Relaxed structures: Zr3TiGaAl3

In Zr3TiGaAl3, every Ga atom was replaced by Si, Zn or Sn. Each began in the structure of Zr3TiGaAl3, and the atoms and the lattice relaxed within its symmetry.

Zr3TiSnAl3 (Pm), held on the lattice of Zr3TiGaAl3, relaxed in PBE:
{"group": "Pm", "cell": {"a": 6.002, "b": 3.003, "c": 8.198, "beta": 90.02}, "sites": [["Al", "1a", 0.003, 0, 0.5063], ["Al", "1a", 0.016, 0, 0.9937], ["Al", "1a", 0.4853, 0, 0.9933], ["Sn", "1a", 0.4955, 0, 0.5067], ["Ti", "1b", 0.2458, 0.5, 0.7604], ["Zr", "1b", 0.246, 0.5, 0.2411], ["Zr", "1b", 0.7531, 0.5, 0.2343], ["Zr", "1b", 0.7553, 0.5, 0.7643]]}
